Relaxed structures: Mg2AuSn

Films of Mg2AuSn with (110) faces were cut to different thicknesses. Each has the bulk's composition, and bare surfaces. Indices refer to the conventional cell of the ordered crystal (P4/mmm). The in-plane lattice was held at the bulk's, and all atoms relaxed.

Mg2AuSn (P4/mmm), relaxed in r2SCAN:
{"group": "P4/mmm", "cell": {"a": 3.259, "c": 7.784}, "sites": [["Au", "1c", 0.5, 0.5, 0], ["Mg", "2g", 0, 0, 0.2058], ["Sn", "1d", 0.5, 0.5, 0.5]]}

Mg2AuSn (P4/mmm), relaxed in PBEsol:
{"group": "P4/mmm", "cell": {"a": 3.245, "c": 7.764}, "sites": [["Au", "1c", 0.5, 0.5, 0], ["Mg", "2g", 0, 0, 0.2064], ["Sn", "1d", 0.5, 0.5, 0.5]]}

The (110) surface of Mg2AuSn (P4/mmm), 6.9 Å film, relaxed in r2SCAN:
12
Lattice="7.7836 0 0 0 4.6091 0 0 0 17.5883" pbc="T T F"
Sn 3.892 0 6.266
Mg 1.66 2.305 6.462
Mg 6.124 2.305 6.462
Au 0 0 6.795
Mg 1.876 0 8.794
Mg 5.908 0 8.794
Au 0 2.305 8.794
Sn 3.892 2.305 8.794
Au 0 0 10.793
Mg 1.66 2.305 11.126
Mg 6.124 2.305 11.126
Sn 3.892 0 11.322

The (110) surface of Mg2AuSn (P4/mmm), 6.9 Å film, relaxed in PBEsol:
12
Lattice="7.7703 0 0 0 4.5876 0 0 0 17.5883" pbc="T T F"
Sn 3.885 0 6.315
Mg 1.646 2.294 6.452
Mg 6.124 2.294 6.452
Au 0 0 6.774
Mg 1.832 0 8.794
Mg 5.938 0 8.794
Au 0 2.294 8.794
Sn 3.885 2.294 8.794
Au 0 0 10.814
Mg 1.646 2.294 11.137
Mg 6.124 2.294 11.137
Sn 3.885 0 11.274

The (110) surface of Mg2AuSn (P4/mmm), 9.2 Å film, relaxed in r2SCAN:
16
Lattice="7.7836 0 0 0 4.6091 0 0 0 19.8824" pbc="T T F"
Sn 3.892 0 6.533
Mg 1.567 2.305 6.535
Mg 6.217 2.305 6.535
Au 0 0 6.677
Sn 3.892 2.305 8.642
Mg 1.702 0 8.806
Mg 6.082 0 8.806
Au 0 2.305 8.907
Au 0 0 10.976
Mg 1.702 2.305 11.077
Mg 6.082 2.305 11.077
Sn 3.892 0 11.24
Au 0 2.305 13.206
Mg 1.567 0 13.347
Mg 6.217 0 13.347
Sn 3.892 2.305 13.349

The (110) surface of Mg2AuSn (P4/mmm), 9.2 Å film, relaxed in PBEsol:
16
Lattice="7.7703 0 0 0 4.5876 0 0 0 19.8824" pbc="T T F"
Mg 1.578 2.294 6.521
Mg 6.193 2.294 6.521
Sn 3.885 0 6.55
Au 0 0 6.7
Sn 3.885 2.294 8.675
Mg 1.697 0 8.821
Mg 6.073 0 8.821
Au 0 2.294 8.884
Au 0 0 10.998
Mg 1.697 2.294 11.061
Mg 6.073 2.294 11.061
Sn 3.885 0 11.208
Au 0 2.294 13.182
Sn 3.885 2.294 13.332
Mg 1.578 0 13.362
Mg 6.193 0 13.362

The (110) surface of Mg2AuSn (P4/mmm), 11.5 Å film, relaxed in r2SCAN:
20
Lattice="7.7836 0 0 0 4.6091 0 0 0 22.1766" pbc="T T F"
Sn 3.892 0 6.442
Mg 1.596 2.305 6.486
Mg 6.188 2.305 6.486
Au 0 0 6.617
Sn 3.892 2.305 8.713
Mg 1.67 0 8.791
Mg 6.114 0 8.791
Au 0 2.305 8.88
Au 0 0 11.088
Sn 3.892 0 11.088
Mg 1.674 2.305 11.088
Mg 6.11 2.305 11.088
Au 0 2.305 13.297
Mg 1.67 0 13.385
Mg 6.114 0 13.385
Sn 3.892 2.305 13.464
Au 0 0 15.56
Sn 3.892 0 15.735
Mg 1.596 2.305 15.69
Mg 6.188 2.305 15.69

The (110) surface of Mg2AuSn (P4/mmm), 11.5 Å film, relaxed in PBEsol:
20
Lattice="7.7703 0 0 0 4.5876 0 0 0 22.1766" pbc="T T F"
Sn 3.885 0 6.466
Mg 1.596 2.294 6.475
Mg 6.174 2.294 6.475
Au 0 0 6.65
Sn 3.885 2.294 8.742
Mg 1.672 0 8.807
Mg 6.098 0 8.807
Au 0 2.294 8.861
Au 0 0 11.088
Sn 3.885 0 11.088
Mg 1.656 2.294 11.088
Mg 6.115 2.294 11.088
Au 0 2.294 13.315
Mg 1.672 0 13.369
Mg 6.098 0 13.369
Sn 3.885 2.294 13.435
Au 0 0 15.526
Sn 3.885 0 15.711
Mg 1.596 2.294 15.702
Mg 6.174 2.294 15.702

The (110) surface of Mg2AuSn (P4/mmm), 13.8 Å film, relaxed in r2SCAN:
24
Lattice="7.7836 0 0 0 4.6091 0 0 0 24.4707" pbc="T T F"
Sn 3.892 0 6.505
Mg 1.574 2.305 6.498
Mg 6.209 2.305 6.498
Au 0 0 6.609
Sn 3.892 2.305 8.672
Mg 1.665 0 8.797
Mg 6.119 0 8.797
Au 0 2.305 8.869
Au 0 0 11.05
Mg 1.625 2.305 11.098
Mg 6.159 2.305 11.098
Sn 3.892 0 11.182
Sn 3.892 2.305 13.288
Mg 1.625 0 13.373
Mg 6.159 0 13.373
Au 0 2.305 13.421
Au 0 0 15.602
Mg 1.665 2.305 15.674
Mg 6.119 2.305 15.674
Sn 3.892 0 15.799
Au 0 2.305 17.861
Mg 1.574 0 17.973
Mg 6.209 0 17.973
Sn 3.892 2.305 17.966

The (110) surface of Mg2AuSn (P4/mmm), 13.8 Å film, relaxed in PBEsol:
24
Lattice="7.7703 0 0 0 4.5876 0 0 0 24.4707" pbc="T T F"
Mg 1.589 2.294 6.501
Mg 6.182 2.294 6.501
Sn 3.885 0 6.556
Au 0 0 6.651
Sn 3.885 2.294 8.72
Mg 1.672 0 8.816
Mg 6.099 0 8.816
Au 0 2.294 8.863
Au 0 0 11.058
Mg 1.629 2.294 11.098
Mg 6.141 2.294 11.098
Sn 3.885 0 11.183
Sn 3.885 2.294 13.288
Mg 1.629 0 13.373
Mg 6.141 0 13.373
Au 0 2.294 13.413
Au 0 0 15.608
Mg 1.672 2.294 15.654
Mg 6.099 2.294 15.654
Sn 3.885 0 15.751
Au 0 2.294 17.82
Sn 3.885 2.294 17.914
Mg 1.589 0 17.969
Mg 6.182 0 17.969
